Relaxed structures: In4Ga4N7As

The amount of Cd in In4Ga4N7As was varied, by putting it in place of one Ga atom (site 2 of 4) in cells of 32 and 16 atoms. In each cell the atoms and the lattice relaxed.

In4Ga4N7As (Pm), relaxed in PBEsol:
{"group": "Pm", "cell": {"a": 6.003, "b": 3.385, "c": 11.438, "beta": 90.28}, "sites": [["As", "1a", 0.6644, 0, 0.339], ["Ga", "1a", 0.6768, 0, 0.5459], ["Ga", "1b", 0.1597, 0.5, 0.9872], ["Ga", "1b", 0.1714, 0.5, 0.5015], ["Ga", "1b", 0.8421, 0.5, 0.754], ["In", "1a", 0.3032, 0, 0.2399], ["In", "1a", 0.3225, 0, 0.7486], ["In", "1a", 0.6575, 0, 0.9872], ["In", "1b", 0.8703, 0.5, 0.226], ["N", "1a", 0.3065, 0, 0.0454], ["N", "1a", 0.3319, 0, 0.5596], ["N", "1a", 0.6798, 0, 0.7963], ["N", "1b", 0.1461, 0.5, 0.8176], ["N", "1b", 0.1668, 0.5, 0.3284], ["N", "1b", 0.8484, 0.5, 0.5815], ["N", "1b", 0.8527, 0.5, 0.0418]]}

In4Ga4N7As (Pm), relaxed in HSE06:
{"group": "Pm", "cell": {"a": 6.01, "b": 3.395, "c": 11.416, "beta": 90.3}, "sites": [["As", "1a", 0.6658, 0, 0.3379], ["Ga", "1a", 0.6765, 0, 0.5453], ["Ga", "1b", 0.1594, 0.5, 0.9873], ["Ga", "1b", 0.1716, 0.5, 0.5014], ["Ga", "1b", 0.8415, 0.5, 0.7539], ["In", "1a", 0.3038, 0, 0.2407], ["In", "1a", 0.3219, 0, 0.749], ["In", "1a", 0.6586, 0, 0.9875], ["In", "1b", 0.8705, 0.5, 0.2264], ["N", "1a", 0.3074, 0, 0.0456], ["N", "1a", 0.3316, 0, 0.5601], ["N", "1a", 0.679, 0, 0.7968], ["N", "1b", 0.1463, 0.5, 0.8172], ["N", "1b", 0.167, 0.5, 0.3274], ["N", "1b", 0.8469, 0.5, 0.5815], ["N", "1b", 0.8523, 0.5, 0.0421]]}

Cd substituting for Ga (site 2 of 4) in In4Ga4N7As (Pm), 12.5% Cd, relaxed in r2SCAN:
32
Lattice="0 -6.7566 0 6.0654 -3.3783 0.0495 0.0939 3.3783 11.6301" pbc="T T T"
In 3.997 -6.767 0.201
Ga 0.968 -5.067 0.193
In 3.997 -3.368 0.201
Ga 0.961 -1.689 0.167
N 0.86 -5.067 2.131
N 0.858 -1.689 2.098
N 4.106 -6.751 2.351
N 4.106 -3.384 2.351
Ga 5.074 -8.446 2.875
In 1.941 -6.769 2.935
Ga 5.092 -5.067 2.879
In 1.941 -3.366 2.935
N 5.015 -1.689 4.8
N 5.102 -5.067 4.854
N 2.13 -3.26 5.06
N 2.13 -0.118 5.06
Ga 4.093 -6.777 5.217
Ga 4.093 -3.358 5.217
Ga 1.228 -1.689 5.796
Cd 1.003 -5.067 5.884
As 4.137 -6.755 7.664
As 4.137 -3.38 7.664
N 1.151 -1.689 7.851
N 1.102 1.689 8.156
In 1.999 -3.36 8.937
In 1.999 -0.018 8.937
In 5.418 -5.067 9.022
In 5.325 -1.689 9.123
N 5.292 -5.067 11.141
N 1.974 -3.366 11.164
N 5.258 -1.689 11.215
N 1.974 -0.012 11.164

Cd substituting for Ga (site 2 of 4) in In4Ga4N7As (Pm), 12.5% Cd, relaxed in PBEsol:
32
Lattice="0 -6.7268 0 6.0461 -3.3634 0.0373 0.0703 3.3634 11.622" pbc="T T T"
In 3.978 -6.736 0.196
Ga 0.967 -5.045 0.19
In 3.978 -3.354 0.196
Ga 0.961 -1.682 0.161
N 0.863 -5.045 2.126
N 0.863 -1.682 2.094
N 4.094 -6.72 2.348
N 4.094 -3.37 2.348
Ga 5.065 -8.409 2.863
In 1.939 -6.738 2.933
Ga 5.085 -5.045 2.868
In 1.939 -3.352 2.933
N 5.017 -1.682 4.794
N 5.115 -5.045 4.854
N 2.115 -3.252 5.056
N 2.115 -0.112 5.056
Ga 4.08 -6.749 5.197
Ga 4.08 -3.341 5.197
Ga 1.176 -1.682 5.775
Cd 1.003 -5.045 5.88
As 4.086 -6.717 7.639
As 4.086 -3.373 7.639
N 1.114 -1.682 7.837
N 1.062 1.682 8.131
In 1.96 -3.345 8.93
In 1.96 -0.019 8.93
In 5.376 -5.045 9.019
In 5.274 -1.682 9.108
N 5.247 -5.045 11.132
N 1.944 -3.352 11.148
N 1.944 -0.011 11.148
N 5.214 -1.682 11.197

Cd substituting for Ga (site 2 of 4) in In4Ga4N7As (Pm), 12.5% Cd, relaxed in HSE06:
32
Lattice="0 -6.7484 0 6.0627 -3.3742 0.0485 0.0923 3.3742 11.6042" pbc="T T T"
In 3.999 -6.758 0.197
Ga 0.971 -5.061 0.192
In 3.999 -3.364 0.197
Ga 0.963 -1.687 0.166
N 0.867 -5.061 2.13
N 0.862 -1.687 2.098
N 4.098 -6.744 2.339
N 4.098 -3.378 2.339
Ga 5.073 -8.435 2.865
In 1.94 -6.762 2.927
Ga 5.088 -5.061 2.869
In 1.94 -3.36 2.927
N 5.094 -5.061 4.841
N 5.013 -1.687 4.789
N 2.127 -3.257 5.045
N 2.127 -0.117 5.045
Ga 4.089 -6.767 5.194
Ga 4.089 -3.355 5.194
Ga 1.237 -1.687 5.789
Cd 1.004 -5.061 5.871
As 4.127 -6.747 7.651
As 4.127 -3.375 7.651
N 1.146 -1.687 7.851
N 1.095 1.687 8.147
In 1.992 -3.359 8.919
In 1.992 -0.015 8.919
In 5.41 -5.061 9.004
In 5.321 -1.687 9.105
N 5.286 -5.061 11.116
N 1.98 -3.363 11.136
N 1.98 -0.012 11.136
N 5.252 -1.687 11.189

Cd substituting for Ga (site 2 of 4) in In4Ga4N7As (Pm), 25% Cd, relaxed in r2SCAN:
16
Lattice="0 -3.3525 0 -6.1077 0 -0.0181 -0.0339 0 -11.8528" pbc="T T T"
Ga -5.176 -1.676 -11.677
In -2.107 0 -11.667
N -5.29 -1.676 -9.743
N -1.998 0 -9.531
Ga -1.022 -1.676 -8.99
In -4.174 0 -8.93
N -1.08 -1.676 -7.037
N -3.926 0 -6.832
Ga -2.023 0 -6.662
Cd -5.11 -1.676 -5.895
As -2.08 0 -4.117
N -5.078 -1.676 -3.564
In -4.174 0 -2.671
In -0.823 -1.676 -2.614
N -0.89 -1.676 -0.507
N -4.2 0 -0.457

Cd substituting for Ga (site 2 of 4) in In4Ga4N7As (Pm), 25% Cd, relaxed in PBEsol:
16
Lattice="0 -3.3408 0 -6.0846 0 -0.0085 -0.0153 0 -11.8274" pbc="T T T"
Ga -5.136 -1.67 -11.646
In -2.086 0 -11.639
N -5.245 -1.67 -9.712
N -1.974 0 -9.502
Ga -0.995 -1.67 -8.968
In -4.137 0 -8.895
N -1.04 -1.67 -7.011
N -3.899 0 -6.797
Ga -1.992 0 -6.646
Cd -5.074 -1.67 -5.871
As -2.088 0 -4.118
N -5.067 -1.67 -3.57
In -4.168 0 -2.66
In -0.831 -1.67 -2.607
N -0.891 -1.67 -0.503
N -4.185 0 -0.456

Cd substituting for Ga (site 2 of 4) in In4Ga4N7As (Pm), 25% Cd, relaxed in HSE06:
16
Lattice="0 -3.3504 0 -6.102 0 -0.0168 -0.0315 0 -11.8318" pbc="T T T"
Ga -5.165 -1.675 -11.655
In -2.1 0 -11.647
N -5.274 -1.675 -9.721
N -1.998 0 -9.518
Ga -1.017 -1.675 -8.976
In -4.167 0 -8.915
N -1.078 -1.675 -7.024
N -3.923 0 -6.824
Ga -2.022 0 -6.664
Cd -5.098 -1.675 -5.888
As -2.084 0 -4.101
N -5.076 -1.675 -3.544
In -4.178 0 -2.663
In -0.822 -1.675 -2.602
N -0.894 -1.675 -0.503
N -4.188 0 -0.458
